Computed properties of KNa2YCl6 (R-3)

This crystal was modelled from K3YCl6 (R-3) by replacing 66.7% of the K by Na in an ordered pattern.

PBEsol: plane-wave DFT (VASP), gave the structure
HSE06: hybrid DFT (VASP), relaxed for itself
PET-MAD-S 1.6+D3(BJ): machine-learned potential, relaxed for itself
DD-r2SCANH: dielectric-dependent hybrid DFT (VASP), at the PBEsol geometry

Computing times, on virtual CPUs of a shared AMD EPYC server
Method | k-points | One run
PBEsol (VASP) | 4×4×4 | 2.1 min on 1 CPU
TM (VASP) | 4×4×4 | 1.9 min on 4 CPUs
DD-r2SCANH (VASP) | 3×3×3 | 4.4 min on 16 CPUs
HSE06 (VASP) | 2×2×2 | 2.1 min on 12 CPUs
PET-MAD-S 1.6+D3(BJ) | n/a | under 1 s on 1 CPU
One run is the wall time to compute the 10-atom cell from scratch, at fixed geometry with those k-points, plus any analysis of its bands, orbitals and charges, which differs between methods. One run of DD-r2SCANH (VASP) leaves out the run for its permittivity. Semilocal runs correct the energies, forces and stresses of HSE06 (VASP) for a coarse k-mesh, and a single run's time leaves them out.

DD-r2SCANH is a dielectric-dependent global hybrid on r2SCAN, whose share of exact exchange is 1/ε∞. By the cell's electronic permittivity in PBEsol, 1/ε∞ is 38.9%. The HSE06 k-mesh is coarse, which can put its gap about 0.05 eV off.

The crystal is trigonal, R-3 (No. 148, hexagonal axes), with a = 7.307 Å, c = 18.757 Å. Its sites are Cl 18f (0.0438, 0.3866, 0.0817); K 3a (0, 0, 0); Na 6c (0, 0, 0.3041); Y 3b (0, 0, 1/2). K has 6 Cl at 3.09 Å; Na has 6 Cl at 2.76 to 2.94 Å; Y has 6 Cl at 2.62 Å.

Property | Method and value
Band gap (eV) | PBEsol gives 5.34, HSE06 gives 6.80, DD-r2SCANH gives 8.98
Formation energy (eV/atom) | PBEsol gives −2.075, HSE06 gives −2.191, PET-MAD-S 1.6+D3(BJ) gives −2.405
Volume per atom (Å³) | PBEsol gives 28.91, HSE06 gives 29.87, PET-MAD-S 1.6+D3(BJ) gives 28.69
Mean static permittivity | PBEsol gives 6.2
Bulk modulus (GPa) | PBEsol gives 19, PET-MAD-S 1.6+D3(BJ) gives 21
Harmonic-mean electron mass (m_e) | HSE06 gives 0.478
Long-wavelength refractive index | PBEsol gives 1.60

In PBEsol the gap is direct; the valence edge is mainly Cl p; the conduction edge is mainly Y d.

At 0 K, PBEsol finds no imaginary vibration at the zone centre. Its PBEsol energy of mixing from K3YCl6 and Na3YCl6 in the R-3 structure is +6 meV/atom.